Cubic TiRuRhIn from first principles

TiRuRhIn was modelled from TiRuRhAl (F-43m) by replacing Al by In.

Structure relaxed by r2SCAN in the program VASP. Also run on that structure: RPA@r2SCAN (VASP). Relaxed separately: the hybrid HSE06 (VASP) and PBEsol (VASP).

Computing times, on virtual CPUs of a shared Intel Xeon server
Method | k-points | One run
r2SCAN (VASP) | 10×10×10 | not given
PBEsol (VASP) | 10×10×10 | not given
MS2 (GPAW) | 10×10×10 | 2.1 min on 4 CPUs
MS1 (VASP) | 10×10×10 | not given
HSE03 (VASP) | 6×6×6 | not given
HSE06 (VASP) | 8×8×8 | not given
RPA@r2SCAN (VASP) | n/a | not given
One run is the wall time to compute the 4-atom cell from scratch, at fixed geometry with those k-points, plus any analysis of its bands, orbitals and charges, which differs between methods. HSE06 (VASP) takes its exact exchange from every second k-point along each axis. The RPA's time for a cell covers about twenty starts of its program, on the primitive cell and several k-meshes, which count as one run.

The RPA's numerical error is about 5 meV per atom in a crystal with a clear gap and 15 in one without, or at times three times that, so it doesn't resolve smaller differences. The Fermi velocity is from interpolated bands, which at times puts it 10 to 20% too low. HSE06 tends to make a metal's bands too wide and its moments too large, so a GGA is often nearer to measurement. The density of states is a broadened average over interpolated bands, and can be 20% or more from the value at the Fermi level itself.

The crystal is cubic, F-43m (No. 216), with a = 6.273 Å. Its sites are In 4b (0, 0, 1/2); Ti 4a (0, 0, 0); Ru 4c (1/4, 1/4, 1/4); Rh 4d (1/4, 1/4, 3/4).

Property | Method and value
Formation energy (eV/atom) | r2SCAN gives −0.665, HSE06 gives −0.823, PBEsol gives −0.567, RPA@r2SCAN gives −0.643
Volume per atom (Å³) | r2SCAN gives 15.43, HSE06 gives 15.19, PBEsol gives 15.12
Bulk modulus (GPa) | r2SCAN gives 205, PBEsol gives 210
Density of states at E_F (states/eV per atom) | r2SCAN gives 0.14, HSE06 gives 0.06, PBEsol gives 0.15
Shear modulus (GPa) | r2SCAN gives 98, PBEsol gives 95
Debye temperature from elasticity (K) | r2SCAN gives 421, PBEsol gives 413
Highest phonon at Γ (cm⁻¹) | PBEsol gives 215
Mean Fermi velocity (10⁵ m/s) | PBEsol gives 3.4

It has no band gap in r2SCAN, and the states at the Fermi level are mainly Ru d, Rh d and Ti d. It has none in HSE06 either.

At 0 K, PBEsol finds no imaginary vibration at the zone centre.